Relaxed structures: ScCoZn

Superlattices of ScCoZn and ScNiZn were built with (001) interfaces. Each has n planes of Co and then n of Ni, and n was varied. Indices refer to the conventional cell of the ordered crystal (Imma). Each stands free: its atoms and lattice relaxed, so the two kinds of layer share one in-plane lattice. The two pure crystals are given unstrained, in the same structure.

Sc2CoNiZn2 (Pmma), 1 + 1 superlattice, relaxed in PBEsol (VASP):
{"group": "Pmma", "cell": {"a": 5.085, "b": 4.993, "c": 6.825}, "sites": [["Co", "2d", 0, 0.5, 0.5], ["Ni", "2a", 0, 0, 0], ["Sc", "2e", 0.25, 0, 0.6277], ["Sc", "2f", 0.25, 0.5, 0.8588], ["Zn", "4k", 0.25, 0.2508, 0.2493]]}

Sc2CoNiZn2 (Pmma), 2 + 2 superlattice, relaxed in r2SCAN (VASP):
{"group": "Pmma", "cell": {"a": 5.011, "b": 5.126, "c": 13.784}, "sites": [["Co", "4k", 0.25, 0.2501, 0.6245], ["Ni", "4k", 0.25, 0.2492, 0.1252], ["Sc", "2e", 0.25, 0, 0.4434], ["Sc", "2e", 0.25, 0, 0.9399], ["Sc", "2f", 0.25, 0.5, 0.3117], ["Sc", "2f", 0.25, 0.5, 0.8036], ["Zn", "2b", 0, 0.5, 0], ["Zn", "2d", 0, 0.5, 0.5], ["Zn", "4i", 0.0004, 0, 0.2514]]}

Sc2CoNiZn2 (Pmma), 2 + 2 superlattice, relaxed in PBEsol (VASP):
{"group": "Pmma", "cell": {"a": 4.989, "b": 5.085, "c": 13.666}, "sites": [["Co", "4k", 0.25, 0.2497, 0.6245], ["Ni", "4k", 0.25, 0.2494, 0.1252], ["Sc", "2e", 0.25, 0, 0.4437], ["Sc", "2e", 0.25, 0, 0.94], ["Sc", "2f", 0.25, 0.5, 0.3117], ["Sc", "2f", 0.25, 0.5, 0.803], ["Zn", "2b", 0, 0.5, 0], ["Zn", "2d", 0, 0.5, 0.5], ["Zn", "4i", 0.0008, 0, 0.2516]]}

ScNiZn (Imma), relaxed in PBEsol (VASP):
{"group": "Imma", "cell": {"a": 4.997, "b": 5.055, "c": 6.939}, "sites": [["Ni", "4a", 0, 0, 0], ["Sc", "4e", 0, 0.25, 0.6314], ["Zn", "4c", 0.25, 0.25, 0.25]]}
